Relaxed structures: Sb2STe2

Sheets with different numbers of (001) layers were taken from layered Sb2STe2, stacked as in the bulk. Indices refer to the conventional cell of the ordered crystal (C2/m). Each sheet stands free in vacuum, and its atoms and in-plane lattice relaxed.

Sb2STe2 (C2/m), relaxed in PBE+D3(BJ) (VASP):
{"group": "C2/m", "cell": {"a": 15.313, "b": 4.108, "c": 9.036, "beta": 95.44}, "sites": [["S", "4i", 0.1544, 0.5, 0.9859], ["Sb", "4i", 0.0367, 0, 0.8209], ["Sb", "4i", 0.2229, 0, 0.1823], ["Te", "4i", 0.0633, 0.5, 0.345], ["Te", "4i", 0.1775, 0, 0.6263]]}

A sheet of Sb2STe2 (C2/m), 1 layer, relaxed in PBE+D3(BJ) (VASP):
10
Lattice="7.4936 -0.1105 0 -1.0611 3.9562 0 0 0 19.7244" pbc="T T F"
Te 6.392 1.714 6.296
Te 2.826 0.758 6.496
Sb 0.494 0.132 8.014
Sb 3.498 3.059 8.247
S 1.503 2.523 9.665
S 4.93 1.322 10.059
Sb 2.934 0.787 11.478
Sb 5.939 3.713 11.71
Te 3.607 3.088 13.228
Te 0.04 2.131 13.428

A sheet of Sb2STe2 (C2/m), 2 layers, relaxed in PBE+D3(BJ) (VASP):
20
Lattice="7.6444 -0.0749 0 -1.0635 3.9653 0 0 0 28.7224" pbc="T T F"
Te 6.604 1.771 6.223
Te 2.927 0.785 6.339
Sb 0.613 0.164 7.892
Sb 3.638 3.101 8.066
S 1.657 2.57 9.521
S 5.054 1.356 9.86
Sb 3.057 0.82 11.307
Sb 6.044 3.746 11.422
Te 0.18 2.173 13.009
Te 3.766 3.135 13.073
Te 2.022 0.542 15.649
Te 5.608 1.504 15.714
Sb 6.325 3.822 17.3
Sb 2.731 2.858 17.415
S 0.734 2.322 18.862
S 4.131 1.108 19.201
Sb 2.15 0.577 20.656
Sb 5.175 3.513 20.83
Te 2.861 2.893 22.384
Te 6.828 1.831 22.5
